Relaxed structures: MoGe2

A uniaxial stress strained MoGe2 along [110]. Positive strain is tensile. The atoms and the rest of the lattice relaxed, so that the only stress is the imposed one.

MoGe2 (I4/mmm), relaxed in TM (VASP):
{"group": "I4/mmm", "cell": {"a": 3.298, "c": 8.189}, "sites": [["Ge", "4e", 0, 0, 0.3362], ["Mo", "2a", 0, 0, 0]]}

MoGe2 (I4/mmm), -0.8% uniaxial strain along [110], relaxed in r2SCAN (VASP):
{"group": "Fmmm", "cell": {"a": 4.658, "b": 4.698, "c": 8.206}, "sites": [["Ge", "8i", 0, 0, 0.3383], ["Mo", "4a", 0, 0, 0]]}

MoGe2 (I4/mmm), -0.8% uniaxial strain along [110], relaxed in PBEsol (GPAW):
{"group": "Fmmm", "cell": {"a": 4.625, "b": 4.665, "c": 8.205}, "sites": [["Ge", "8i", 0, 0, 0.3378], ["Mo", "4a", 0, 0, 0]]}

MoGe2 (I4/mmm), -0.8% uniaxial strain along [110], relaxed in TM (VASP):
{"group": "Fmmm", "cell": {"a": 4.628, "b": 4.667, "c": 8.196}, "sites": [["Ge", "8i", 0, 0, 0.3366], ["Mo", "4a", 0, 0, 0]]}

MoGe2 (I4/mmm), +0.8% uniaxial strain along [110], relaxed in r2SCAN (VASP):
{"group": "Fmmm", "cell": {"a": 4.692, "b": 4.733, "c": 8.179}, "sites": [["Ge", "8i", 0, 0, 0.3383], ["Mo", "4a", 0, 0, 0]]}

MoGe2 (I4/mmm), +0.8% uniaxial strain along [110], relaxed in PBEsol (GPAW):
{"group": "Fmmm", "cell": {"a": 4.659, "b": 4.7, "c": 8.175}, "sites": [["Ge", "8i", 0, 0, 0.3377], ["Mo", "4a", 0, 0, 0]]}

MoGe2 (I4/mmm), +0.8% uniaxial strain along [110], relaxed in TM (VASP):
{"group": "Fmmm", "cell": {"a": 4.663, "b": 4.702, "c": 8.182}, "sites": [["Ge", "8i", 0, 0, 0.3359], ["Mo", "4a", 0, 0, 0]]}

MoGe2 (I4/mmm), +1.6% uniaxial strain along [110], relaxed in r2SCAN (VASP):
{"group": "Fmmm", "cell": {"a": 4.689, "b": 4.77, "c": 8.167}, "sites": [["Ge", "8i", 0, 0, 0.3383], ["Mo", "4a", 0, 0, 0]]}

MoGe2 (I4/mmm), +1.6% uniaxial strain along [110], relaxed in PBEsol (GPAW):
{"group": "Fmmm", "cell": {"a": 4.656, "b": 4.737, "c": 8.162}, "sites": [["Ge", "8i", 0, 0, 0.3377], ["Mo", "4a", 0, 0, 0]]}

MoGe2 (I4/mmm), +1.6% uniaxial strain along [110], relaxed in TM (VASP):
{"group": "Fmmm", "cell": {"a": 4.658, "b": 4.74, "c": 8.164}, "sites": [["Ge", "8i", 0, 0, 0.3359], ["Mo", "4a", 0, 0, 0]]}

MoGe2 (I4/mmm), +1.6% uniaxial strain along [110], other dimensions held, relaxed in r2SCAN (VASP):
{"group": "Fmmm", "cell": {"a": 4.695, "b": 4.77, "c": 8.192}, "sites": [["Ge", "8i", 0, 0, 0.3385], ["Mo", "4a", 0, 0, 0]]}

MoGe2 (I4/mmm), +1.6% uniaxial strain along [110], other dimensions held, relaxed in PBEsol (GPAW):
{"group": "Fmmm", "cell": {"a": 4.662, "b": 4.737, "c": 8.19}, "sites": [["Ge", "8i", 0, 0, 0.3378], ["Mo", "4a", 0, 0, 0]]}

MoGe2 (I4/mmm), +1.6% uniaxial strain along [110], other dimensions held, relaxed in TM (VASP):
{"group": "Fmmm", "cell": {"a": 4.665, "b": 4.74, "c": 8.19}, "sites": [["Ge", "8i", 0, 0, 0.3359], ["Mo", "4a", 0, 0, 0]]}
